Relaxed structures: Fe2Ni

In Fe2Ni, every Ni atom was replaced by Mn, Pd or Pt. Each began in the structure of Fe2Ni, and the atoms and the lattice relaxed within its symmetry.

Fe2Mn (P-3m1), spin-polarized, not the ground state, relaxed in PBEsol (VASP):
{"group": "P-3m1", "cell": {"a": 2.426, "c": 5.963}, "sites": [["Fe", "2d", "1/3", "2/3", 0.3316], ["Mn", "1a", 0, 0, 0]]}

Fe2Pd (P-3m1), held on the lattice of Fe2Ni, spin-polarized, relaxed in PBEsol (VASP):
{"group": "P-3m1", "cell": {"a": 2.483, "c": 6.175}, "sites": [["Fe", "2d", "1/3", "2/3", 0.3541], ["Pd", "1a", 0, 0, 0]]}
